Crystal record: Fe4SbP (P4mm)

Fe4SbP was built from Fe4AsP (P4mm; itself made from Fe2As by substitution) by replacing As by Sb.

The geometry is from PBE (VASP, 450 eV cutoff) under symmetry constraints. Values from the machine-learned potential SevenNet-0 follow a separate relaxation.

Computing times, on virtual CPUs of a shared server
Method | k-points | One run
PBE (VASP) | 9×9×3 | 3.7 min on 4 CPUs
SevenNet-0 | n/a | under 1 s on 1 CPU
One run is the wall time to compute the 12-atom cell from scratch, at fixed geometry with those k-points, plus any analysis of its bands, orbitals and charges, which differs between methods.

The density of states is a broadened average over interpolated bands, and can be 20% or more from the value at the Fermi level itself. The formation energy's elemental references include orthorhombic P. Bulk Fe4SbP was computed with one antiparallel order, which can lower its symmetry. At its relaxed geometry under PBE, the parallel order ends about 20 meV per magnetic atom higher, and no other order was tried. The k-mesh alone can make changes of about 3% in the density of states, so its trend here is hardly resolved.

data_Fe4SbP
_symmetry_space_group_name_H-M 'P4mm'
_symmetry_Int_Tables_number 99
_cell_length_a 3.679
_cell_length_b 3.679
_cell_length_c 11.969
_cell_angle_alpha 90
_cell_angle_beta 90
_cell_angle_gamma 90
loop_
_atom_site_label
_atom_site_fract_x
_atom_site_fract_y
_atom_site_fract_z
P1 0.5 0.5 0.3713
Fe1 0 0 0.3449
Fe2 0.5 0.5 0.1833
Fe3 0 0.5 0.9838
Sb1 0 0 0.1328
P2 0.5 0.5 0.8714
Fe4 0 0 0.8449
Fe5 0.5 0.5 0.6834
Fe6 0 0.5 0.4837
Sb2 0 0 0.6329

At 0 K, SevenNet-0 finds it unstable against strain.

Method | Formation energy (eV/atom) | Volume per atom (Å³) | Density of states within 0.4 eV of E_F (states/eV per atom)
PBE | −0.061 | 13.50 | 0.95
SevenNet-0 | −0.183 | 13.30 | n/a

It has no band gap in PBE, and the states at the Fermi level are mainly Fe d.